Relaxed structures: Au2CuInSb

In Au2CuInSb, every Sb atom was replaced by Sn or Bi. Each began in the structure of Au2CuInSb, and the atoms and the lattice relaxed within its symmetry.

Au2CuInSb (P3m1), unstable to distortion according to a learned potential, relaxed in PBE (VASP):
{"group": "P3m1", "cell": {"a": 4.581, "c": 5.791}, "sites": [["Au", "1b", "1/3", "2/3", 0.2699], ["Au", "1c", "2/3", "1/3", 0.0019], ["Cu", "1a", 0, 0, 0.3649], ["In", "1c", "2/3", "1/3", 0.5035], ["Sb", "1a", 0, 0, 0.8598]]}

Au2CuInSn (P3m1), unstable to distortion according to a learned potential, relaxed in PBE (VASP):
{"group": "P3m1", "cell": {"a": 4.585, "c": 5.682}, "sites": [["Au", "1b", "1/3", "2/3", 0.2594], ["Au", "1c", "2/3", "1/3", 0.0128], ["Cu", "1a", 0, 0, 0.361], ["In", "1c", "2/3", "1/3", 0.5131], ["Sn", "1a", 0, 0, 0.8536]]}

Au2CuInBi (P3m1), unstable to distortion according to a learned potential, relaxed in PBE (VASP):
{"group": "P3m1", "cell": {"a": 4.59, "c": 5.984}, "sites": [["Au", "1b", "1/3", "2/3", 0.27], ["Au", "1c", "2/3", "1/3", 0.0289], ["Bi", "1a", 0, 0, 0.8461], ["Cu", "1a", 0, 0, 0.3481], ["In", "1c", "2/3", "1/3", 0.507]]}
